Relaxed structures: V3CrO8

Biaxial strain was applied to V3CrO8 in the (100) plane. Positive strain is tensile. Indices refer to the conventional cell of the ordered crystal (C2/m). On the tetragonal axes of the simpler crystal in which V and Cr aren't told apart, (100) is of the type {100}. The atoms and the rest of the lattice relaxed, so that the only stress is the imposed one.

V3CrO8 (C2/m), -1.5% biaxial strain in the (100) plane, spin-polarized, relaxed in PBE (VASP):
{"group": "C2/m", "cell": {"a": 9.295, "b": 5.627, "c": 4.503, "beta": 90.28}, "sites": [["Cr", "2b", 0, 0.5, 0], ["O", "4i", 0.1534, 0.5, 0.7042], ["O", "4i", 0.1556, 0, 0.7084], ["O", "8j", 0.0963, 0.2428, 0.2076], ["V", "2a", 0, 0, 0], ["V", "4f", 0.25, 0.25, 0.5]]}

V3CrO8 (C2/m), +1.5% biaxial strain in the (100) plane, spin-polarized, relaxed in PBE (VASP):
{"group": "C2/m", "cell": {"a": 8.966, "b": 5.799, "c": 4.64, "beta": 90.34}, "sites": [["Cr", "2b", 0, 0.5, 0], ["O", "4i", 0.1468, 0.5, 0.6868], ["O", "4i", 0.1498, 0, 0.693], ["O", "8j", 0.1022, 0.2415, 0.1918], ["V", "2a", 0, 0, 0], ["V", "4f", 0.25, 0.25, 0.5]]}

V3CrO8 (C2/m), +3% biaxial strain in the (100) plane, spin-polarized, relaxed in PBE (VASP):
{"group": "C2/m", "cell": {"a": 8.806, "b": 5.885, "c": 4.708, "beta": 90.38}, "sites": [["Cr", "2b", 0, 0.5, 0], ["O", "4i", 0.1447, 0.5, 0.6811], ["O", "4i", 0.1482, 0, 0.6884], ["O", "8j", 0.1039, 0.241, 0.1872], ["V", "2a", 0, 0, 0], ["V", "4f", 0.25, 0.25, 0.5]]}

V3CrO8 (C2/m), +3% biaxial strain in the (100) plane, other dimensions held, spin-polarized, relaxed in PBE (VASP):
{"group": "C2/m", "cell": {"a": 9.133, "b": 5.885, "c": 4.708, "beta": 90.31}, "sites": [["Cr", "2b", 0, 0.5, 0], ["O", "4i", 0.1492, 0.5, 0.686], ["O", "4i", 0.1529, 0, 0.6933], ["O", "8j", 0.0998, 0.2396, 0.1921], ["V", "2a", 0, 0, 0], ["V", "4f", 0.25, 0.25, 0.5]]}
